CuAsS2 (Pnma)

This crystal was modelled from CuSbS2 (Pnma) by replacing Sb by As.

How was it computed?
Structure relaxed by r2SCAN in our DFT code. Also run on that structure: the hybrid HSE06 (our DFT code).

Computing times, on virtual CPUs of a shared AMD EPYC server
Method | k-points | One run
r2SCAN (our DFT code) | 5×7×2 | 82 s on 1 CPU
mBEEF (VASP) | 5×7×2 | not given
r2SCAN+D3(BJ) (our DFT code) | 5×7×2 | 63 s on 1 CPU
HSE06 (our DFT code) | 3×4×1 | 75 s on 1 CPU
HISS (our DFT code) | 3×4×1 | 93 s on 1 CPU
One run is the wall time to compute the 16-atom cell from scratch, at fixed geometry with those k-points, plus any analysis of its bands, orbitals and charges, which differs between methods.

The formation energy's elemental references include the S8 molecule. For the thermal conductivity, force constants were fitted to randomly displaced supercells, with k-meshes of their own, for the phonons' Boltzmann equation with three-phonon, four-phonon and isotope scattering. The crystal is perfect, ordered and at its 0 K volume, and conduction and scattering by electrons are left out. With r2SCAN or PBEsol, half of about 90 measured crystals came within a fifth and nine in ten within a factor of 2, not counting the softest and most anharmonic, for which no value is given. Heat that tunnels between modes is added, by Wigner's formula. A learned potential lacks long-range dipole forces, and is typically 10 to 25% from DFT.

Where are the atoms?
data_CuAsS2
_symmetry_space_group_name_H-M 'Pnma'
_symmetry_Int_Tables_number 62
_cell_length_a 5.931
_cell_length_b 3.607
_cell_length_c 14.592
_cell_angle_alpha 90
_cell_angle_beta 90
_cell_angle_gamma 90
loop_
_atom_site_label
_atom_site_fract_x
_atom_site_fract_y
_atom_site_fract_z
S1 0.1393 0.25 0.6756
S2 0.3766 0.25 0.4008
Cu1 0.2405 0.75 0.3232
As1 0.2453 0.25 0.0751

What does the calculation predict?
Method | Band gap (eV) | Formation energy (eV/atom) | Volume per atom (Å³) | Mean lattice thermal conductivity at 300 K (W/(m K))
r2SCAN | 0.39 | −0.242 | 19.51 | 2.86
HSE06 | 1.06 | n/a | n/a | n/a

In r2SCAN the valence edge is mainly S p and Cu d. The hybrid HISS in our DFT code disagrees on the band gap, giving 1.45 eV.

What is known of its stability?
At 0 K, r2SCAN finds no imaginary vibration at the zone centre.